Ba2CrSO6 (I4/mmm)

The starting structure is that of Ba2CuTeO6 (I4/m), with Cu replaced by Cr, and Te replaced by S.

VASP relaxed the atoms and the lattice in PBE+U, with PBE PAW potentials (O, S, Cr_pv, Ba_sv_GW), a 520 eV cutoff, Gaussian smearing of 0.05 eV, U = 3.7 eV on Cr d and 6×6×6 k-points along the computed cell's own vectors. r2SCAN was run once at that geometry, with no U, from the same starting spins. Its potential for Cr has the 3p shell in the core. The spins are collinear and spin–orbit coupling is left out, so no moment has an orbital part. An atom's moment is the part within a sphere round it, so the atoms' moments needn't add up to the cell's. In a test, such moments on V to Ni lay typically 0.2 to 0.4 μB from measured ordered moments. In a test, a search of spin orders like the one below ended with antiparallel spins for three in four known antiferromagnets, and with parallel ones for seven in eight ferromagnets.

Computing times, on virtual CPUs of a shared Intel Xeon server
Method | k-points | Work | Runs | Total CPU time
PBE+U (VASP) | 6×6×6 | 1 cell of 10 atoms, relaxed | 6 | 3.8 h
r2SCAN (VASP) | 6×6×6 | 1 cell of 10 atoms, fixed geometry | 1 | 33 min
A total includes any relaxation, mostly from another method's geometry, and further runs for band edges, spin states, other properties or references, whose cells and meshes can differ.

The PBE+U formation energy is against the pure elements, each relaxed by the same method but with no U on Cr. It includes the fitted corrections of Wang et al. (2021) that the Materials Project uses: −0.687 eV for each O and −1.999 eV for each Cr. In a test on known compounds, such values lay typically 0.05 eV per atom from measured enthalpies, and over 0.18 in one case of ten. It doesn't show whether the crystal is stable against other compounds.

The crystal is tetragonal (I4/mmm). Its 10-atom cell in JSON:
{"lattice_angstrom": [[-2.7462, 2.7462, 4.2067], [2.7462, -2.7462, 4.2067], [2.7462, 2.7462, -4.2067]], "species": ["O", "O", "O", "O", "O", "O", "S", "Cr", "Ba", "Ba"], "fractional": [[0.7273, 0.7273, 0.4545], [0.7273, 0.2727, 0.0], [0.2727, 0.7273, 0.0], [0.2727, 0.2727, 0.5455], [0.3028, 0.3028, 0.0], [0.6972, 0.6972, 0.0], [0.5, 0.5, 0.0], [0.0, 0.0, 0.0], [0.25, 0.75, 0.5], [0.75, 0.25, 0.5]]}

Spin moments in μB, in the same order of atoms:
PBE+U: 0.02 0.02 0.02 0.02 0.00 0.00 0.01 3.71 0.00 0.00
r2SCAN: 0.03 0.03 0.03 0.03 0.00 0.00 0.03 3.67 0.00 0.00

Net spin moment of the 10-atom cell: PBE+U gives 4.00 μB, r2SCAN gives 4.00 μB
Formation energy: PBE+U gives −2.208 eV/atom
Volume: PBE+U gives 12.69 Å³ per atom

In PBE+U the state given has parallel spins, and a gap at the computed k-points. Its spins started with sizes of 4 μB on Cr. The crystal was first relaxed from a start with parallel spins, and two other patterns of signs were then tried at that geometry. The first state is the one given. The nearest other had antiparallel spins that cancel, and lay 1 meV per atom of Cr above it. So small a difference leaves the true order open. The relaxation kept the symmetry of the atoms and their starting spins. Any distortions of under 0.02 Å were then averaged out. The crystal started in the space group I4/m and ended in I4/mmm.